Tetragonal Hf5Ni3 from first principles

This crystal was derived from Ti5Ni3 (P4/mmm) by replacing Ti by Hf.

How was it computed?
VASP relaxed the cell in r2SCAN, with PBE PAW potentials (Ni, Hf_pv), a 450 eV cutoff, Gaussian smearing of 0.1 eV. That geometry also served for HLE17 (VASP). A copy was also relaxed with PBEsol (GPAW) and the machine-learned potential SevenNet-0.

Computing times, on virtual CPUs of a shared Intel Xeon server
Method | k-points | One run
r2SCAN (VASP) | 12×12×3 | not given
r2SCAN (GPAW) | 12×12×3 | 5.8 min on 8 CPUs
PBEsol (GPAW) | 12×12×3 | 2.7 min on 6 CPUs
HLE17 (VASP) | 12×12×3 | not given
SevenNet-0 | n/a | under 1 s on 1 CPU
One run is the wall time to compute the 8-atom cell from scratch, at fixed geometry with those k-points, plus any analysis of its bands, orbitals and charges, which differs between methods.

The properties listed below are for a state with no moment on Ni. HLE17 is the meta-GGA TPSS with its exchange raised by a quarter and its correlation halved, for band gaps. The density of states is a broadened average over interpolated bands, and can be 20% or more from the value at the Fermi level itself.

Where are the atoms?
The crystal is tetragonal, P4/mmm (No. 123), with a = 3.158 Å, c = 13.831 Å. Its sites are Hf 1a (0, 0, 0), 2g (0, 0, 0.2315), 2h (1/2, 1/2, 0.3834); Ni 1b (0, 0, 1/2), 2h (1/2, 1/2, 0.1071).

What is known of its stability?
At 0 K, SevenNet-0 finds it unstable, with imaginary vibration in a supercell of 32 atoms (down to 70i cm⁻¹).

What does the calculation predict?
Property | r2SCAN | PBEsol | SevenNet-0 | HLE17
Formation energy (eV/atom) | −0.326 | −0.340 | −0.359 | n/a
Volume per atom (Å³) | 17.24 | 17.01 | 17.57 | n/a
Bulk modulus (GPa) | n/a | n/a | 129 | n/a
Density of states at E_F (states/eV per atom) | 0.79 | 0.89 | n/a | 1.04

It has no band gap in r2SCAN, and the states at the Fermi level are mainly Hf d and Ni d.